Cubic BaNiSn from first principles

The starting structure is a calculated one from the Alexandria database (agm002227437).

r2SCAN: meta-GGA DFT (our DFT code), gave the structure
HSE06: hybrid DFT (our DFT code), at the r2SCAN geometry
PBEsol: plane-wave DFT (our DFT code), relaxed for itself
PET-OMat-S: machine-learned potential, relaxed for itself

Computing times, on virtual CPUs of a shared AMD EPYC server
Method | k-points | One run
r2SCAN (our DFT code) | 5×5×5 | 74 s on 1 CPU
r2SCAN (VASP) | 5×5×5 | not given
PBEsol (our DFT code) | 5×5×5 | 37 s on 1 CPU
r2SCAN (our DFT code, second run) | 5×5×5 | 45 s on 1 CPU
HSE06 (our DFT code) | 5×5×5 | 62 s on 8 CPUs
PET-OMat-S | n/a | under 1 s on 1 CPU
One run is the wall time to compute the 12-atom cell from scratch, at fixed geometry with those k-points, plus any analysis of its bands, orbitals and charges, which differs between methods.

The properties listed below are for a state with no moment on Ni. HSE06 tends to make a metal's bands too wide and its moments too large, so a GGA is often nearer to measurement. The density of states is a broadened average over interpolated bands, and can be 20% or more from the value at the Fermi level itself.

The crystal is cubic (P213). Its primitive cell in POSCAR format:
BaNiSn
1.0
6.9367 0 0
0 6.9367 0
0 0 6.9367
Ni Sn Ba
4 4 4
Direct
0.84 0.84 0.84
0.66 0.16 0.34
0.34 0.66 0.16
0.16 0.34 0.66
0.4043 0.4043 0.4043
0.0957 0.5957 0.9043
0.9043 0.0957 0.5957
0.5957 0.9043 0.0957
0.0964 0.0964 0.0964
0.4036 0.9036 0.5964
0.5964 0.4036 0.9036
0.9036 0.5964 0.4036

Formation energy (eV/atom): r2SCAN gives −0.489, PBEsol gives −0.472, PET-OMat-S gives −0.406
Volume per atom (Å³): r2SCAN gives 27.81, PBEsol gives 26.82, PET-OMat-S gives 28.61
Bulk modulus (GPa): PBEsol gives 52, PET-OMat-S gives 43
Density of states within 0.4 eV of E_F (states/eV per atom): r2SCAN gives 0.41, HSE06 gives 0.28, PBEsol gives 0.44
Shear modulus (GPa): PBEsol gives 19, PET-OMat-S gives 13
Debye temperature from elasticity (K): PBEsol gives 190, PET-OMat-S gives 161
Highest phonon at Γ (cm⁻¹): PBEsol gives 240, PET-OMat-S gives 214

It has no band gap in r2SCAN, and the states at the Fermi level are mainly Sn p and Ni d. It has none in HSE06 either.

At 0 K, PBEsol finds no imaginary vibration at the zone centre.